Relaxed structures: Li5PS4Cl2

The amount of Bi in Li5PS4Cl2 was varied, by putting it in place of one S atom (4-fold site) in cells of 48 and 12 atoms. In each cell the atoms and the lattice relaxed.

Li5PS4Cl2 (Amm2), relaxed in PBEsol (GPAW):
{"group": "Amm2", "cell": {"a": 7.166, "b": 10.296, "c": 5.945}, "sites": [["Cl", "4e", 0.5, 0.1799, 0.8501], ["Li", "2b", 0.5, 0, 0.6191], ["Li", "8f", 0.2467, 0.1947, 0.1083], ["P", "2a", 0, 0, 0.5673], ["S", "4c", 0.2331, 0, 0.3646], ["S", "4d", 0, 0.1617, 0.7724]]}

Bi substituting for S (4-fold site) in Li5PS4Cl2 (Amm2), 6.25% Bi, spin-polarized, relaxed in PBEsol (GPAW):
48
Lattice="0 7.1636 5.9131 0 7.2537 -6.0217 -10.4094 0 0" pbc="T T T"
P -5.205 7.169 -5.567
S -6.893 7.19 -4.392
S -3.516 7.19 -4.392
Bi 0 8.987 -4.366
S 0 5.46 -3.737
P 0 7.183 -2.551
Li -7.305 8.956 -2.411
Li -3.105 8.956 -2.411
Li -7.26 5.42 -2.345
Li -3.149 5.42 -2.345
Li 0 3.56 -2.221
Li 0 11.104 -2.197
S -8.732 7.167 -1.313
S -1.678 7.167 -1.313
Cl -8.523 10.809 -0.964
Cl -1.886 10.809 -0.964
Cl -8.472 3.627 -0.937
Cl -1.937 3.627 -0.937
S -5.205 5.539 -0.87
S -5.205 8.865 -0.888
S -5.205 12.713 -0.916
S -5.205 1.644 -0.715
P -5.205 7.211 0.334
Li -7.794 1.92 0.548
Li -2.616 1.92 0.548
Li -8.391 5.449 0.608
Li -2.018 5.449 0.608
Li -8.394 8.952 0.573
Li -2.015 8.952 0.573
Li -5.205 10.788 0.612
Li -8.438 12.624 0.598
Li -1.971 12.624 0.598
Li -5.205 3.698 0.686
S -6.865 7.197 1.57
S -3.545 7.197 1.57
Cl -7.057 10.778 1.998
Cl -3.352 10.778 1.998
Cl -6.984 3.615 2.116
Cl -3.425 3.615 2.116
S 0 5.507 2.11
S 0 8.874 2.107
P 0 7.199 3.301
Li -7.181 8.92 3.489
Li -3.229 8.92 3.489
Li -7.209 5.442 3.599
Li -3.2 5.442 3.599
S -8.738 7.183 4.518
S -1.671 7.183 4.518

Bi substituting for S (4-fold site) in Li5PS4Cl2 (Amm2), 25% Bi, spin-polarized, relaxed in PBEsol (GPAW):
12
Lattice="0 0.1804 -6.5119 5.2956 0.0902 -3.256 0 -7.175 0.2077" pbc="T T T"
Cl 1.845 -3.214 -7.096
Li 2.374 -5.369 -6.245
Li 2.125 -1.824 -5.201
S 3.567 -6.999 -4.805
Bi 0 -5.167 -4.384
S 0 -1.784 -3.941
Cl 3.45 -3.304 -3.84
Li 2.922 -5.46 -2.989
P 0 0.061 -2.912
Li 0 -3.238 -1.971
Li 3.17 -1.915 -1.945
S 1.729 -7.089 -1.549
